Tetragonal Na2AgPO4 from first principles

The starting structure is a calculated one from the Alexandria database (agm004761095).

How was it computed?
Our DFT code relaxed the cell in r2SCAN, with our DFT code's soft PAW datasets, plane waves to 500 eV, Gaussian smearing of 0.02 eV. That geometry also served for the hybrid HSE06 (our DFT code) and the hybrid r2SCAN0+SOC (our DFT code). A copy was also relaxed with PBEsol (our DFT code).

Computing times, on virtual CPUs of a shared Intel Xeon server
Method | k-points | One run
r2SCAN (our DFT code) | 8×8×8 | 2.7 min on 1 CPU
PBEsol (our DFT code) | 8×8×8 | 2 min on 1 CPU
r2SCAN+D3(BJ)-ATM (our DFT code) | 8×8×8 | 1.9 min on 1 CPU
HSE06 (our DFT code) | 4×4×4 | 2.8 min on 1 CPU
r2SCAN0+SOC (our DFT code) | 4×4×4 | 12 min on 4 CPUs
RPA@r2SCAN (VASP) | n/a | not given
HSE06+BSE (VASP) | 6×6×6 | not given
One run is the wall time to compute the 8-atom cell from scratch, at fixed geometry with those k-points, plus any analysis of its bands, orbitals and charges, which differs between methods. The time of a method with +BSE in its name includes its semilocal bands and screening, but not the run whose gap it borrows. The RPA's time for a cell covers about twenty starts of its program, on the primitive cell and several k-meshes, which count as one run.

The formation energy's elemental references include orthorhombic P. r2SCAN0 is a global hybrid on r2SCAN. r2SCAN0 typically makes a semiconductor's gap 0.7 eV too wide.

Where are the atoms?
Tetragonal, I-42m (No. 121), with a = 4.872 Å, c = 9.170 Å
O 8i (0.318, 0.318, 0.099)
Na 4d (0, 1/2, 1/4)
P 2b (0, 0, 1/2)
Ag 2a (0, 0, 0)

Na has 4 O at 2.26 Å; Ag has 4 O at 2.38 Å; P has 4 O at 1.55 Å.

What does the calculation predict?
Property | Method and value
Band gap (eV) | r2SCAN gives 2.14, HSE06 gives 3.37, PBEsol gives 1.58, r2SCAN0+SOC gives 4.36
Formation energy (eV/atom) | r2SCAN gives −1.968, PBEsol gives −1.819
Volume per atom (Å³) | r2SCAN gives 13.60, PBEsol gives 13.60
Mean static permittivity | r2SCAN gives 5.7, PBEsol gives 6.1
Bulk modulus (GPa) | PBEsol gives 66
Harmonic-mean electron mass (m_e) | r2SCAN gives 0.472, PBEsol gives 0.458
Harmonic-mean hole mass (m_e) | r2SCAN gives 1.71, PBEsol gives 1.74
Mean electronic permittivity | r2SCAN gives 2.75, PBEsol gives 2.98
Shear modulus (GPa) | PBEsol gives 21
Debye temperature from elasticity (K) | PBEsol gives 333
Highest TO phonon at Γ (cm⁻¹) | r2SCAN gives 994, PBEsol gives 972

In r2SCAN the gap is indirect; the valence edge is mainly O p and Ag d. Excitons were added by the Bethe-Salpeter equation (HSE06+BSE, in VASP), on r2SCAN bands moved rigidly to the gap of HSE06. In tests, such excitons' binding energies lay 10 to 90% above those of published calculations. The ions are held still. In a polar crystal their screening weakens the real binding, at times severalfold if it is well under 1 eV. The equation's k-mesh and limited bands can put its refractive index 5% off, or 10% near the absorption edge. HSE06's gap is often 1 to 3 eV too narrow in a wide-gap crystal, and about 1 eV in a thin film, which puts the excitons too low by as much, and an index up to 15% too high. In HSE06+BSE, the lowest direct exciton's binding energy is 1.55 eV, the lowest bright exciton's energy is 3.38 eV and the mean refractive index at 589 nm is 1.77. The binding energy counts from the smallest direct gap, and that exciton is dark or weak. The cohesive energies that follow leave out zero-point motion and spin-orbit coupling. Auxiliary-field quantum Monte Carlo (AFQMC, in our DFT code with VASP) gives a cohesive energy of 4.44 ± 0.08 eV/atom at the r2SCAN geometry, while PBEsol gives 4.65, r2SCAN gives 4.39, Hartree-Fock gives 2.75 and the RPA on Hartree-Fock's orbitals gives 4.08.

What is known of its stability?
At 0 K, r2SCAN finds no imaginary vibration at the zone centre. The RPA's numerical error is about 5 meV per atom in a crystal with a clear gap and 15 in one without, or at times three times that, so it doesn't resolve smaller differences. In RPA@r2SCAN (VASP), at the r2SCAN geometry, this crystal's formation energy from the elements is −1.982 eV/atom.